Relaxed structures: MnPt5

In MnPt5, every Pt atom was replaced by Li, Ni or Cu. Each began in the structure of MnPt5, and the atoms and the lattice relaxed within its symmetry.

MnLi5 (Cmmm), spin-polarized, not the ground state, relaxed in PBEsol:
{"group": "Cmmm", "cell": {"a": 4.008, "b": 12.866, "c": 4.149}, "sites": [["Li", "2c", 0, 0.5, 0.5], ["Li", "4i", 0, 0.3383, 0], ["Li", "4j", 0, 0.1605, 0.5], ["Mn", "2a", 0, 0, 0]]}

MnLi5 (Cmmm), spin-polarized, not the ground state, relaxed in r2SCAN+rVV10:
{"group": "Cmmm", "cell": {"a": 4.045, "b": 13.166, "c": 4.272}, "sites": [["Li", "2c", 0, 0.5, 0.5], ["Li", "4i", 0, 0.3369, 0], ["Li", "4j", 0, 0.1616, 0.5], ["Mn", "2a", 0, 0, 0]]}

MnLi5 (Cmmm), spin-polarized, not the ground state, relaxed in HSEsol (doubtful: it relaxed to a cell whose proportions differ from the given one's by over 8%):
{"group": "Cmmm", "cell": {"a": 3.795, "b": 13.596, "c": 4.48}, "sites": [["Li", "2c", 0, 0.5, 0.5], ["Li", "4i", 0, 0.3345, 0], ["Li", "4j", 0, 0.1614, 0.5], ["Mn", "2a", 0, 0, 0]]}

MnLi5 (Cmmm), spin-polarized, not the ground state, relaxed in HSE06 (doubtful: it relaxed to a cell whose proportions differ from the given one's by over 8%):
{"group": "Cmmm", "cell": {"a": 3.808, "b": 13.653, "c": 4.504}, "sites": [["Li", "2c", 0, 0.5, 0.5], ["Li", "4i", 0, 0.3341, 0], ["Li", "4j", 0, 0.1617, 0.5], ["Mn", "2a", 0, 0, 0]]}

MnNi5 (Cmmm), spin-polarized, relaxed in HSEsol:
{"group": "Cmmm", "cell": {"a": 3.501, "b": 10.597, "c": 3.548}, "sites": [["Mn", "2a", 0, 0, 0], ["Ni", "2c", 0, 0.5, 0.5], ["Ni", "4i", 0, 0.3302, 0], ["Ni", "4j", 0, 0.1698, 0.5]]}

MnCu5 (Cmmm), spin-polarized, relaxed in r2SCAN+rVV10:
{"group": "Cmmm", "cell": {"a": 3.633, "b": 10.8, "c": 3.628}, "sites": [["Cu", "2c", 0, 0.5, 0.5], ["Cu", "4i", 0, 0.3315, 0], ["Cu", "4j", 0, 0.1694, 0.5], ["Mn", "2a", 0, 0, 0]]}

MnCu5 (Cmmm), spin-polarized, relaxed in HSEsol:
{"group": "Cmmm", "cell": {"a": 3.643, "b": 10.99, "c": 3.655}, "sites": [["Cu", "2c", 0, 0.5, 0.5], ["Cu", "4i", 0, 0.3308, 0], ["Cu", "4j", 0, 0.1706, 0.5], ["Mn", "2a", 0, 0, 0]]}

MnLi5 (Cmmm), held on the lattice of MnPt5, spin-polarized, relaxed in r2SCAN:
{"group": "Cmmm", "cell": {"a": 3.904, "b": 11.843, "c": 3.918}, "sites": [["Li", "2c", 0, 0.5, 0.5], ["Li", "4i", 0, 0.3343, 0], ["Li", "4j", 0, 0.1657, 0.5], ["Mn", "2a", 0, 0, 0]]}

MnLi5 (Cmmm), held on the lattice of MnPt5, spin-polarized, relaxed in PBEsol:
{"group": "Cmmm", "cell": {"a": 3.877, "b": 11.673, "c": 3.898}, "sites": [["Li", "2c", 0, 0.5, 0.5], ["Li", "4i", 0, 0.3354, 0], ["Li", "4j", 0, 0.1633, 0.5], ["Mn", "2a", 0, 0, 0]]}

MnLi5 (Cmmm), held on the lattice of MnPt5, spin-polarized, relaxed in r2SCAN+rVV10:
{"group": "Cmmm", "cell": {"a": 3.89, "b": 11.786, "c": 3.904}, "sites": [["Li", "2c", 0, 0.5, 0.5], ["Li", "4i", 0, 0.3341, 0], ["Li", "4j", 0, 0.1658, 0.5], ["Mn", "2a", 0, 0, 0]]}

MnLi5 (Cmmm), held on the lattice of MnPt5, spin-polarized, relaxed in HSEsol:
{"group": "Cmmm", "cell": {"a": 3.85, "b": 11.776, "c": 3.896}, "sites": [["Li", "2c", 0, 0.5, 0.5], ["Li", "4i", 0, 0.3328, 0], ["Li", "4j", 0, 0.1671, 0.5], ["Mn", "2a", 0, 0, 0]]}

MnLi5 (Cmmm), held on the lattice of MnPt5, spin-polarized, relaxed in HSE06:
{"group": "Cmmm", "cell": {"a": 3.887, "b": 11.894, "c": 3.92}, "sites": [["Li", "2c", 0, 0.5, 0.5], ["Li", "4i", 0, 0.3328, 0], ["Li", "4j", 0, 0.1673, 0.5], ["Mn", "2a", 0, 0, 0]]}
